Relaxed structures: PbO

In PbO, a fraction x of the Pb atoms was replaced by Mg. Every composition used one cell of 8 atoms with 4 of these sites, and the atoms and the lattice relaxed.

Mg3PbO4 (I4mm), unstable to distortion according to a learned potential, relaxed in rev-vdW-DF2 (VASP):
{"group": "I4mm", "cell": {"a": 5.642, "c": 8.651}, "sites": [["Mg", "2a", 0, 0, 0.2351], ["Mg", "4b", 0, 0.5, 0.2941], ["O", "8c", 0.2471, 0.2471, 0.2623], ["Pb", "2a", 0, 0, 0.6276]]}
